Orthorhombic Y5Ge6 from first principles

The starting structure is a calculated one from the Alexandria database (agm005538124).

The geometry is from r2SCAN (our DFT code, 500 eV cutoff) under symmetry constraints. Values from the machine-learned potential MACE-MPA-0, the hybrid HISS (our DFT code) and the hybrid HSE06 (our DFT code) follow a separate relaxation.

Computing times, on virtual CPUs of a shared AMD EPYC server
Method | k-points | One run
r2SCAN (our DFT code) | 8×8×8 | 1.8 min on 2 CPUs
r2SCAN (VASP) | 8×8×8 | not given
mBEEF (VASP) | 8×8×8 | not given
r2SCAN+D3(BJ)-ATM (our DFT code) | 8×8×8 | 56 s on 2 CPUs
HISS (our DFT code) | 8×8×8 | 84 s on 16 CPUs
HSE06 (our DFT code) | 8×8×8 | 81 s on 16 CPUs
MACE-MPA-0 | n/a | under 1 s on 1 CPU
One run is the wall time to compute the 11-atom cell from scratch, at fixed geometry with those k-points, plus any analysis of its bands, orbitals and charges, which differs between methods.

HISS tends to make a metal's bands too wide and its moments too large, so a GGA is often nearer to measurement. HSE06 tends to make a metal's bands too wide and its moments too large, so a GGA is often nearer to measurement. HISS is a doubly range-separated hybrid on PBE, with exact exchange only at middle range. The density of states is a broadened average over interpolated bands, and can be 20% or more from the value at the Fermi level itself.

The crystal is orthorhombic, Cmmm (No. 65), with a = 3.979 Å, b = 29.059 Å, c = 4.252 Å. Its sites are Ge 4i (0, 0.2813, 0), 4j (0, 0.1001, 1/2), 4j (0, 0.4581, 1/2); Y 2a (0, 0, 0), 4i (0, 0.3855, 0), 4j (0, 0.1992, 1/2).

Property | Method and value
Formation energy (eV/atom) | r2SCAN gives −0.879, MACE-MPA-0 gives −0.797, HSE06 gives −0.878
Density of states within 0.4 eV of E_F (states/eV per atom) | r2SCAN gives 0.42, HISS gives 0.34, HSE06 gives 0.36

At 0 K, PBEsol in our DFT code finds it unstable against strain.